Crystal record: Fe4CoCuNi2 (P4/mmm)

Fe4CoCuNi2 was built from Fe2CoNi (P4/mmm; itself made from NiFe by substitution) by making a 1 + 1 superlattice of Co and Cu (001) planes.

Method
PBE: plane-wave DFT (VASP), gave the structure
MACE-MPA-0: machine-learned potential, relaxed for itself

Computing times, on virtual CPUs of a shared server
Method | k-points | One run
PBE (VASP) | 16×16×3 | 2.4 min on 8 CPUs
MACE-MPA-0 | n/a | under 1 s on 1 CPU
One run is the wall time to compute the 8-atom cell from scratch, at fixed geometry with those k-points, plus any analysis of its bands, orbitals and charges, which differs between methods.

The density of states is a broadened average over interpolated bands, and can be 20% or more from the value at the Fermi level itself. The spins were started parallel, and another order may lie lower.

Structure
The crystal is tetragonal (P4/mmm). Its primitive cell in JSON:
{"lattice_angstrom": [[2.52, 0.0, 0.0], [0.0, 2.52, 0.0], [0.0, 0.0, 14.4549]], "species": ["Fe", "Fe", "Fe", "Fe", "Cu", "Co", "Ni", "Ni"], "fractional": [[0.0, 0.0, 0.3805], [0.0, 0.0, 0.873], [0.0, 0.0, 0.1195], [0.0, 0.0, 0.627], [0.5, 0.5, 0.25], [0.5, 0.5, 0.75], [0.5, 0.5, 0.9966], [0.5, 0.5, 0.5034]]}

Stability
At 0 K, MACE-MPA-0 finds no imaginary vibration at the zone centre. In PBE it is unstable against its elements.

Properties
Property | Method and value
Formation energy (eV/atom) | PBE gives 0.021, MACE-MPA-0 gives 0.026
Spin moment per atom (μB) | PBE gives 1.65
Volume per atom (Å³) | PBE gives 11.47, MACE-MPA-0 gives 11.62
Bulk modulus (GPa) | MACE-MPA-0 gives 164
Density of states within 0.4 eV of E_F (states/eV per atom) | PBE gives 0.96

It has no band gap in PBE.